Trigonal SrZrO2 from first principles

The starting structure is that of GdO (F-43m), with Gd replaced by equal parts of Sr and Zr in one ordered arrangement.

Method
We optimised the atoms and lattice with plane-wave PBEsol in our DFT code, keeping the symmetry. We then ran the hybrid HSE06@PBE (GPAW) on the result. For comparison we relaxed it with the machine-learned potential MACE-MPA-0 and r2SCAN (our DFT code).

Computing times, on virtual CPUs of a shared Intel Xeon (Granite Rapids) server
Method | k-points | One run
PBEsol (our DFT code) | 9×9×9 | 14 s on 1 CPU
r2SCAN (our DFT code) | 9×9×9 | 37 s on 1 CPU
HSE06@PBE (GPAW) | 5×5×5 | not given
MACE-MPA-0 | n/a | under 1 s on 1 CPU
One run is the wall time to compute the 4-atom cell from scratch, at fixed geometry with those k-points, plus any analysis of its bands, orbitals and charges, which differs between methods.

The HSE06@PBE k-mesh misses a band edge, which was reached by a step of 0.13 eV along the PBEsol bands. In r2SCAN, the conduction edge lies off the points of symmetry and was only roughly located, which at times puts the electron mass 10% or more off.

Structure
{"space_group": "R3m (No. 160, hexagonal axes)", "abc_angstrom": [3.629, 3.629, 19.675], "angles": [90, 90, 120], "sites": [["O", "3a", 0, 0, 0.9035], ["O", "3a", 0, 0, 0.3336], ["Sr", "3a", 0, 0, 0.5079], ["Zr", "3a", 0, 0, 0.005]]}

Sr has 3 O at 2.43 Å; Zr has 4 O at 2.00 to 2.10 Å.

Properties
Property | PBEsol | HSE06@PBE | MACE-MPA-0 | r2SCAN
Band gap (eV) | 0.28 | 0.94 | n/a | 0.52
Formation energy (eV/atom) | −2.473 | n/a | −2.602 | −2.621
Volume per atom (Å³) | 18.70 | n/a | 18.12 | 19.15
Bulk modulus (GPa) | 75 | n/a | 97 | n/a
Harmonic-mean electron mass (m_e) | n/a | n/a | n/a | 1.043
Shear modulus (GPa) | 35 | n/a | 32 | n/a
Debye temperature from elasticity (K) | 342 | n/a | 326 | n/a
Highest TO phonon at Γ (cm⁻¹) | 531 | n/a | 475 | 534

Stability
At 0 K, PBEsol finds no imaginary vibration at the zone centre.